Computed properties of Mn3Ag4In (I4/mmm)

Mn3Ag4In was modelled from Mn3Pd4In (I4/mmm) by replacing Pd by Ag.

PBEsol: plane-wave DFT (VASP), gave the structure
MACE-MPA-0: machine-learned potential, relaxed for itself
r2SCAN: meta-GGA DFT (VASP), at the PBEsol geometry

Computing times, on virtual CPUs of a shared Intel Xeon server
Method | k-points | One run
PBEsol (VASP) | 9×9×9 | not given
r2SCAN (VASP) | 9×9×9 | not given
MACE-MPA-0 | n/a | under 1 s on 1 CPU
PBEsol+DMFT (w2dynamics) | 8×8×8 | 8.8 min on 8 CPUs
One run is the wall time to compute the 8-atom cell from scratch, at fixed geometry with those k-points, plus any analysis of its bands, orbitals and charges, which differs between methods. DMFT's k-points and times are for primitive cells, which can have fewer atoms, and one run covers its bands and all the iterations of its loop.

The formation energy's elemental references include antiferromagnetic fcc Mn. The density of states is a broadened average over interpolated bands, and can be 20% or more from the value at the Fermi level itself. Bulk Mn3Ag4In was computed with parallel spins. At its relaxed geometry under PBEsol, one antiparallel start ends about 100 meV per magnetic atom lower, so the moment, gap and stability given are not the ground state's.

The crystal is tetragonal (I4/mmm). Its primitive cell in POSCAR format:
Mn3Ag4In
1.0
0 -4.0994 0
-4.0994 0 0
2.0497 -2.0497 -7.7882
Mn Ag In
3 4 1
Direct
0 0 0
0.252 0.748 0.4959
0.748 0.252 0.5041
0.6305 0.8695 0.739
0.3695 0.1305 0.261
0.1305 0.3695 0.739
0.8695 0.6305 0.261
0.5 0.5 0

Property | PBEsol | MACE-MPA-0 | r2SCAN
Formation energy (eV/atom) | 0.264 | 0.187 | n/a
Spin moment per atom (μB) | 1.45 | n/a | 1.54
Volume per atom (Å³) | 16.36 | 17.51 | n/a
Bulk modulus (GPa) | n/a | 76 | n/a
Density of states at E_F (states/eV per atom) | 0.62 | n/a | 0.42

It has no band gap in PBEsol, and the states at the Fermi level are mainly Mn d. Dynamical mean-field theory (PBEsol+DMFT in w2dynamics; U = 6 eV and J = 0.76 eV on Mn d) describes the paramagnet at 600 K. Such results depend on U and J. The paramagnet is a metal whose carriers scatter strongly off the large moments of Mn, so no mass enhancement is given. It has unscreened d moments of up to 3.8 μB.

At 0 K, MACE-MPA-0 finds no imaginary vibration in a supercell of 32 atoms. In PBEsol it is unstable against its elements.